Relaxed structures: Ru5Pt

One point defect at a time was put into strained Ru5Pt: Ru vacancy (site 1 of 3); Ru vacancy (site 2 of 3); Ru vacancy (site 3 of 3). The perfect cell has 24 atoms. Its lattice was held, and the atoms relaxed.

Ru5Pt (P-6m2), under +1.5% of biaxial strain in the (0001) plane, relaxed in PBE:
{"group": "P-6m2", "cell": {"a": 2.776, "c": 12.946}, "sites": [["Pt", "1d", "1/3", "2/3", 0.5], ["Ru", "1e", "2/3", "1/3", 0], ["Ru", "2h", "1/3", "2/3", 0.1653], ["Ru", "2i", "2/3", "1/3", 0.3251]]}

A neutral Ru vacancy (site 1 of 3) in Ru5Pt (P-6m2), under +1.5% of biaxial strain in the (0001) plane, 24-atom cell, relaxed in PBE:
{"group": "P3m1", "cell": {"a": 5.551, "c": 12.946}, "sites": [["Pt", "1c", "2/3", "1/3", 0.5048], ["Pt", "3d", 0.1659, 0.3319, 0.5034], ["Ru", "1a", 0, 0, 0.3274], ["Ru", "1a", 0, 0, 0.9993], ["Ru", "1c", "2/3", "1/3", 0.1638], ["Ru", "1c", "2/3", "1/3", 0.8339], ["Ru", "3d", 0.0031, 0.5015, 0.9982], ["Ru", "3d", 0.1606, 0.3212, 0.8309], ["Ru", "3d", 0.1659, 0.3318, 0.1649], ["Ru", "3d", 0.5002, 0.0004, 0.676], ["Ru", "3d", 0.5007, 0.0014, 0.3252]]}

A neutral Ru vacancy (site 2 of 3) in Ru5Pt (P-6m2), under +1.5% of biaxial strain in the (0001) plane, 24-atom cell, relaxed in PBE:
{"group": "P3m1", "cell": {"a": 5.551, "c": 12.946}, "sites": [["Pt", "1a", 0, 0, 0.4986], ["Pt", "3d", 0.5003, 0.0007, 0.5032], ["Ru", "1a", 0, 0, 0.1634], ["Ru", "1b", "1/3", "2/3", 0.3235], ["Ru", "1b", "1/3", "2/3", 0.6786], ["Ru", "1b", "1/3", "2/3", 0.9966], ["Ru", "3d", 0.0006, 0.5003, 0.1627], ["Ru", "3d", 0.3126, 0.1563, 0.6794], ["Ru", "3d", 0.324, 0.162, 0.998], ["Ru", "3d", 0.3336, 0.1668, 0.3242], ["Ru", "3d", 0.5012, 0.0023, 0.834]]}

A neutral Ru vacancy (site 3 of 3) in Ru5Pt (P-6m2), under +1.5% of biaxial strain in the (0001) plane, 24-atom cell, relaxed in PBE:
{"group": "P-6m2", "cell": {"a": 5.551, "c": 12.946}, "sites": [["Pt", "1f", "2/3", "1/3", 0.5], ["Pt", "3k", 0.1671, 0.3341, 0.5], ["Ru", "2g", 0, 0, 0.3247], ["Ru", "2i", "2/3", "1/3", 0.1608], ["Ru", "3j", 0.0035, 0.5017, 0], ["Ru", "6n", 0.1613, 0.3226, 0.162], ["Ru", "6n", 0.5006, 0.0012, 0.3216]]}
